Relaxed structures: TaB

In TaB, every B atom was replaced by C or P. Each began in the structure of TaB, and the atoms and the lattice relaxed within its symmetry.

TaB (Cmcm), relaxed in TM (VASP):
{"group": "Cmcm", "cell": {"a": 3.27, "b": 8.669, "c": 3.149}, "sites": [["B", "4c", 0, 0.44, 0.75], ["Ta", "4c", 0, 0.1453, 0.75]]}

TaC (Cmcm), unstable to distortion according to a learned potential, relaxed in r2SCAN (VASP):
{"group": "Cmcm", "cell": {"a": 3.119, "b": 10.288, "c": 3.074}, "sites": [["C", "4c", 0, 0.3578, 0.75], ["Ta", "4c", 0, 0.1454, 0.75]]}

TaC (Cmcm), unstable to distortion according to a learned potential, relaxed in TM (VASP):
{"group": "Cmcm", "cell": {"a": 3.107, "b": 10.042, "c": 3.075}, "sites": [["C", "4c", 0, 0.3625, 0.75], ["Ta", "4c", 0, 0.1444, 0.75]]}

TaP (Cmcm), relaxed in r2SCAN (VASP):
{"group": "Cmcm", "cell": {"a": 3.196, "b": 8.925, "c": 4.351}, "sites": [["P", "4c", 0, 0.399, 0.25], ["Ta", "4c", 0, 0.1147, 0.25]]}

TaP (Cmcm), relaxed in PBEsol (GPAW):
{"group": "Cmcm", "cell": {"a": 3.146, "b": 8.858, "c": 4.288}, "sites": [["P", "4c", 0, 0.4067, 0.25], ["Ta", "4c", 0, 0.1274, 0.25]]}

TaP (Cmcm), relaxed in TM (VASP):
{"group": "Cmcm", "cell": {"a": 3.141, "b": 8.862, "c": 4.278}, "sites": [["P", "4c", 0, 0.408, 0.25], ["Ta", "4c", 0, 0.1285, 0.25]]}

TaC (Cmcm), held on the lattice of TaB, relaxed in r2SCAN (VASP):
{"group": "Cmcm", "cell": {"a": 3.28, "b": 8.695, "c": 3.157}, "sites": [["C", "4c", 0, 0.3748, 0.75], ["Ta", "4c", 0, 0.1369, 0.75]]}

TaC (Cmcm), held on the lattice of TaB, relaxed in TM (VASP):
{"group": "Cmcm", "cell": {"a": 3.27, "b": 8.669, "c": 3.149}, "sites": [["C", "4c", 0, 0.3783, 0.75], ["Ta", "4c", 0, 0.1373, 0.75]]}
